Relaxed structures: PbRu3O8

In PbRu3O8, one Ru atom in 6 (site 2 of 2) was replaced by Fe, Sb or Bi. All runs used one cell of 24 atoms, in which the atoms and the lattice relaxed.

Fe substituting for Ru (site 2 of 2) in PbRu3O8 (C2/m), 1 in 6, spin-polarized, relaxed in PBEsol (VASP):
{"group": "C2/m", "cell": {"a": 12.739, "b": 6.399, "c": 8.952, "beta": 133.2}, "sites": [["Fe", "2c", 0, 0, 0.5], ["O", "4i", 0.1463, 0.5, 0.3061], ["O", "4i", 0.1481, 0, 0.8056], ["O", "4i", 0.1844, 0.5, 0.832], ["O", "4i", 0.1897, 0, 0.3317], ["O", "8j", 0.0978, 0.2087, 0.4927], ["O", "8j", 0.1004, 0.282, 0.9957], ["Pb", "2a", 0, 0, 0], ["Pb", "2d", 0, 0.5, 0.5], ["Ru", "2b", 0, 0.5, 0], ["Ru", "4e", 0.25, 0.25, 0], ["Ru", "4f", 0.25, 0.25, 0.5]]}

Sb substituting for Ru (site 2 of 2) in PbRu3O8 (C2/m), 1 in 6, relaxed in PBEsol (VASP):
{"group": "C2/m", "cell": {"a": 13.058, "b": 6.464, "c": 9.115, "beta": 133.95}, "sites": [["O", "4i", 0.1467, 0, 0.8105], ["O", "4i", 0.1517, 0.5, 0.3066], ["O", "4i", 0.1825, 0.5, 0.8287], ["O", "4i", 0.1834, 0, 0.3377], ["O", "8j", 0.0953, 0.2286, 0.4899], ["O", "8j", 0.1033, 0.2863, 0.9969], ["Pb", "2a", 0, 0, 0], ["Pb", "2d", 0, 0.5, 0.5], ["Ru", "2b", 0, 0.5, 0], ["Ru", "4e", 0.25, 0.25, 0], ["Ru", "4f", 0.25, 0.25, 0.5], ["Sb", "2c", 0, 0, 0.5]]}

Bi substituting for Ru (site 2 of 2) in PbRu3O8 (C2/m), 1 in 6, relaxed in PBEsol (VASP):
{"group": "C2/m", "cell": {"a": 13.176, "b": 6.508, "c": 9.356, "beta": 134.49}, "sites": [["Bi", "2c", 0, 0, 0.5], ["O", "4i", 0.152, 0, 0.8297], ["O", "4i", 0.1575, 0.5, 0.3058], ["O", "4i", 0.1733, 0, 0.338], ["O", "4i", 0.1802, 0.5, 0.826], ["O", "8j", 0.097, 0.252, 0.4832], ["O", "8j", 0.1025, 0.288, 0.9958], ["Pb", "2a", 0, 0, 0], ["Pb", "2d", 0, 0.5, 0.5], ["Ru", "2b", 0, 0.5, 0], ["Ru", "4e", 0.25, 0.25, 0], ["Ru", "4f", 0.25, 0.25, 0.5]]}
